Computed properties of Ge6S2SeTe3 (Pmmm)

Ge6S2SeTe3 was modelled from Pb6S2SeTe3 (Pmmm; itself made from Pb2STe by substitution) by replacing Pb by Ge.

r2SCAN: meta-GGA DFT, gave the structure
PBEsol: plane-wave DFT, relaxed for itself
PET-OMAD-S: machine-learned potential, relaxed for itself

Computing times, on virtual CPUs of a shared Intel Xeon server
Method | k-points | One run
r2SCAN | 7×5×2 | 1.8 min on 4 CPUs
PBEsol | 7×5×2 | 3.4 min on 1 CPU
PET-OMAD-S | n/a | under 1 s on 1 CPU
One run is the wall time to compute the 12-atom cell from scratch, at fixed geometry with those k-points, plus any analysis of its bands, orbitals and charges, which differs between methods.

A machine-learned potential finds that this structure, once disturbed, distorts and gains at least 65 meV per atom. The formation energy's elemental references include the S8 molecule.

The crystal is orthorhombic (Pmmm). Its primitive cell in JSON:
{"lattice_angstrom": [[-4.0697, 0.0, 0.0], [0.0, -5.7546, 0.0], [0.0, 0.0, 12.1954]], "species": ["S", "S", "Se", "Te", "Te", "Te", "Ge", "Ge", "Ge", "Ge", "Ge", "Ge"], "fractional": [[0.0, 0.5, 0.6642], [0.0, 0.5, 0.3358], [0.0, 0.5, 0.0], [0.5, 0.0, 0.5], [0.5, 0.0, 0.1673], [0.5, 0.0, 0.8327], [0.0, 0.0, 0.6664], [0.5, 0.5, 0.5], [0.0, 0.0, 0.3336], [0.5, 0.5, 0.1746], [0.0, 0.0, 0.0], [0.5, 0.5, 0.8254]]}

At 0 K, PET-OMAD-S finds it unstable, with imaginary vibration at the zone centre (down to 147i cm⁻¹).

Property | Method and value
Formation energy (eV/atom) | r2SCAN gives 0.006, PBEsol gives −0.100, PET-OMAD-S gives −0.101
Volume per atom (Å³) | r2SCAN gives 23.80, PBEsol gives 23.02, PET-OMAD-S gives 23.02

It has no band gap in r2SCAN.